Computed properties of Sc8CuAg3Al4 (Pm-3m)

This crystal was built from Sc2CuAl (Fm-3m) by replacing 75% of the Cu by Ag in an ordered pattern.

Method
LDA: plane-wave DFT (VASP), gave the structure
SevenNet-l3i5: machine-learned potential, relaxed for itself

Computing times, on virtual CPUs of a shared server
Method | k-points | One run
LDA (VASP) | 5×5×5 | 2.8 min on 4 CPUs
SevenNet-l3i5 | n/a | 1.6 s on 1 CPU
One run is the wall time to compute the 16-atom cell from scratch, at fixed geometry with those k-points, plus any analysis of its bands, orbitals and charges, which differs between methods.

The density of states is a broadened average over interpolated bands, and can be 20% or more from the value at the Fermi level itself.

Structure
data_Sc8CuAg3Al4
_symmetry_space_group_name_H-M 'Pm-3m'
_symmetry_Int_Tables_number 221
_cell_length_a 6.662
_cell_length_b 6.662
_cell_length_c 6.662
_cell_angle_alpha 90
_cell_angle_beta 90
_cell_angle_gamma 90
loop_
_atom_site_label
_atom_site_fract_x
_atom_site_fract_y
_atom_site_fract_z
Al1 0 0.5 0.5
Al2 0 0 0
Sc1 0.2551 0.2551 0.2551
Ag1 0 0 0.5
Cu1 0.5 0.5 0.5

Properties
Property | Method and value
Formation energy (eV/atom) | LDA gives −0.370, SevenNet-l3i5 gives −0.373
Volume per atom (Å³) | LDA gives 18.48, SevenNet-l3i5 gives 19.97
Bulk modulus (GPa) | SevenNet-l3i5 gives 77
Density of states within 0.4 eV of E_F (states/eV per atom) | LDA gives 0.85

It has no band gap in LDA, and the states at the Fermi level are mainly Sc d.

Stability
At 0 K, SevenNet-l3i5 finds a vibration that is very soft or unstable.